Computed properties of ZnBeSeTe (P3m1)

ZnBeSeTe was derived from CdHgSeTe (P3m1; itself made from CdSe by substitution) by replacing Cd by Zn, then replacing Hg by Be.

How was it computed?
Structure relaxed by PBE in our DFT code. Also run on that structure: the hybrid HSE06 (VASP). Relaxed separately: the machine-learned potential MACE-MPA-0 and r2SCAN (our DFT code).

Computing times, on virtual CPUs of a shared Intel Xeon (Granite Rapids) server
Method | k-points | One run
PBE (our DFT code) | 8×8×4 | 21 s on 1 CPU
r2SCAN (our DFT code) | 8×8×4 | 19 s on 1 CPU
HSE06 (VASP) | 5×5×3 | not given
MACE-MPA-0 | n/a | under 1 s on 1 CPU
One run is the wall time to compute the 4-atom cell from scratch, at fixed geometry with those k-points, plus any analysis of its bands, orbitals and charges, which differs between methods.

Spin-orbit coupling is left out of the properties listed below, though the crystal holds Te.

Where are the atoms?
{"space_group": "P3m1 (No. 156)", "abc_angstrom": [4.019, 4.019, 6.611], "angles": [90, 90, 120], "sites": [["Se", "1b", 0.3333, 0.6667, 0.8558], ["Zn", "1a", 0, 0, 0.9888], ["Te", "1a", 0, 0, 0.3906], ["Be", "1b", 0.3333, 0.6667, 0.5166]]}

Be has 1 Se at 2.24 and 3 Te at 2.47 Å; Zn has 3 Se at 2.48 and 1 Te at 2.66 Å.

What does the calculation predict?
Band gap (eV): PBE gives 1.31, HSE06 gives 2.27, r2SCAN gives 1.84
Formation energy (eV/atom): PBE gives −0.548, MACE-MPA-0 gives −0.576, r2SCAN gives −0.669
Volume per atom (Å³): PBE gives 23.12, MACE-MPA-0 gives 23.34, r2SCAN gives 22.67
Bulk modulus (GPa): PBE gives 56, MACE-MPA-0 gives 60, r2SCAN gives 62
Harmonic-mean electron mass (m_e): PBE gives 0.147, r2SCAN gives 0.175
Harmonic-mean hole mass (m_e): PBE gives 0.33, r2SCAN gives 0.36

In PBE the gap is direct; the valence edge is mainly Te p and Se p.

What is known of its stability?
At 0 K, PBE finds no imaginary vibration at the zone centre.